Crystal record: Fe9NiPd2 (P4/mmm)

Fe9NiPd2 was derived from Fe9PtPd2 (P4/mmm; itself made from Fe3Pd by substitution) by replacing Pt by Ni.

How was it computed?
Structure relaxed by PBEsol in the program GPAW. Relaxed separately: the machine-learned potential MACE-MPA-0.

Computing times, on virtual CPUs of a shared Intel Xeon server
Method | k-points | One run
PBEsol (GPAW) | 9×9×3 | 4.9 min on 8 CPUs
MACE-MPA-0 | n/a | under 1 s on 1 CPU
One run is the wall time to compute the 12-atom cell from scratch, at fixed geometry with those k-points, plus any analysis of its bands, orbitals and charges, which differs between methods.

The cell's proportions changed by 27% as it relaxed. The density of states is a broadened average over interpolated bands, and can be 20% or more from the value at the Fermi level itself. Bulk Fe9NiPd2 was computed with parallel spins. At its relaxed geometry under PBEsol, one antiparallel start ends about 300 meV per magnetic atom higher, and no other order was tried.

What does the calculation predict?
Formation energy (eV/atom): PBEsol gives 0.078, MACE-MPA-0 gives 0.050
Spin moment per atom (μB): PBEsol gives 2.13
Volume per atom (Å³): PBEsol gives 12.07, MACE-MPA-0 gives 12.60
Bulk modulus (GPa): MACE-MPA-0 gives 178
Density of states within 0.4 eV of E_F (states/eV per atom): PBEsol gives 0.99

It has no band gap in PBEsol, and the states at the Fermi level are mainly Fe d.

What is known of its stability?
At 0 K, MACE-MPA-0 finds no imaginary vibration in a supercell of 48 atoms. In PBEsol it is unstable against its elements.

Where are the atoms?
Tetragonal, P4/mmm (No. 123), with a = 3.946 Å, c = 9.300 Å
Fe 4i (0, 1/2, 0.156), 2h (1/2, 1/2, 0.327), 1c (1/2, 1/2, 0), 2e (0, 1/2, 1/2)
Pd 2g (0, 0, 0.327)
Ni 1a (0, 0, 0)